Relaxed structures: FeGe2

In FeGe2, one Ge atom in 16 was replaced by Li or Ni. All runs used one cell of 24 atoms, in which the atoms and the lattice relaxed.

Li substituting for Ge in FeGe2 (I4/mcm), 1 in 16, spin-polarized, relaxed in r2SCAN:
{"group": "Imm2", "cell": {"a": 8.465, "b": 9.768, "c": 8.353}, "sites": [["Fe", "8e", 0.2388, 0.1279, 0.7577], ["Fe", "8e", 0.2485, 0.1246, 0.2481], ["Ge", "2a", 0, 0, 0.1586], ["Ge", "2a", 0, 0, 0.8557], ["Ge", "2b", 0, 0.5, 0.8096], ["Ge", "4c", 0.1552, 0.5, 0.492], ["Ge", "4c", 0.1593, 0, 0.5065], ["Ge", "4d", 0, 0.2459, 0.6491], ["Ge", "4d", 0, 0.2626, 0.3398], ["Ge", "8e", 0.1522, 0.2654, 0.0053], ["Li", "2b", 0, 0.5, 0.1569]]}

Li substituting for Ge in FeGe2 (I4/mcm), 1 in 16, spin-polarized, relaxed in PBEsol:
{"group": "Imm2", "cell": {"a": 8.307, "b": 9.683, "c": 8.183}, "sites": [["Fe", "8e", 0.2382, 0.1284, 0.7558], ["Fe", "8e", 0.2497, 0.1238, 0.2478], ["Ge", "2a", 0, 0, 0.1604], ["Ge", "2a", 0, 0, 0.8523], ["Ge", "2b", 0, 0.5, 0.8236], ["Ge", "4c", 0.1583, 0.5, 0.4921], ["Ge", "4c", 0.1605, 0, 0.5056], ["Ge", "4d", 0, 0.249, 0.6512], ["Ge", "4d", 0, 0.2607, 0.3364], ["Ge", "8e", 0.1544, 0.261, 0.0045], ["Li", "2b", 0, 0.5, 0.1611]]}

Ni substituting for Ge in FeGe2 (I4/mcm), 1 in 16, spin-polarized, relaxed in r2SCAN:
{"group": "Imm2", "cell": {"a": 8.435, "b": 9.72, "c": 8.274}, "sites": [["Fe", "8e", 0.2404, 0.1264, 0.7514], ["Fe", "8e", 0.2492, 0.3757, 0.7478], ["Ge", "2a", 0, 0, 0.157], ["Ge", "2a", 0, 0, 0.8508], ["Ge", "2b", 0, 0.5, 0.8577], ["Ge", "4c", 0.155, 0.5, 0.4932], ["Ge", "4c", 0.1556, 0, 0.5009], ["Ge", "4d", 0, 0.2535, 0.649], ["Ge", "4d", 0, 0.2661, 0.3336], ["Ge", "8e", 0.1517, 0.263, 0.0043], ["Ni", "2b", 0, 0.5, 0.1675]]}

Ni substituting for Ge in FeGe2 (I4/mcm), 1 in 16, spin-polarized, relaxed in PBEsol:
{"group": "Imm2", "cell": {"a": 8.289, "b": 9.66, "c": 8.142}, "sites": [["Fe", "8e", 0.2403, 0.1271, 0.7514], ["Fe", "8e", 0.2491, 0.3756, 0.7483], ["Ge", "2a", 0, 0, 0.1595], ["Ge", "2a", 0, 0, 0.8482], ["Ge", "2b", 0, 0.5, 0.8551], ["Ge", "4c", 0.1579, 0.5, 0.4936], ["Ge", "4c", 0.1599, 0, 0.502], ["Ge", "4d", 0, 0.2525, 0.6504], ["Ge", "4d", 0, 0.264, 0.3322], ["Ge", "8e", 0.1541, 0.2591, 0.0029], ["Ni", "2b", 0, 0.5, 0.1705]]}
